Relaxed structures: In2Ga3AlN6

In In2Ga3AlN6, every N atom was replaced by P, As or Sb. Each began in the structure of In2Ga3AlN6, and the atoms and the lattice relaxed within its symmetry.

In2Ga3AlAs6 (P3m1), relaxed in PBEsol (VASP):
{"group": "P3m1", "cell": {"a": 4.092, "c": 20.296}, "sites": [["Al", "1b", "1/3", "2/3", 0.6663], ["As", "1b", "1/3", "2/3", 0.2047], ["As", "1b", "1/3", "2/3", 0.5453], ["As", "1b", "1/3", "2/3", 0.8843], ["As", "1c", "2/3", "1/3", 0.0439], ["As", "1c", "2/3", "1/3", 0.3651], ["As", "1c", "2/3", "1/3", 0.7044], ["Ga", "1b", "1/3", "2/3", 0.0051], ["Ga", "1b", "1/3", "2/3", 0.3263], ["Ga", "1c", "2/3", "1/3", 0.1656], ["In", "1c", "2/3", "1/3", 0.4948], ["In", "1c", "2/3", "1/3", 0.8341]]}
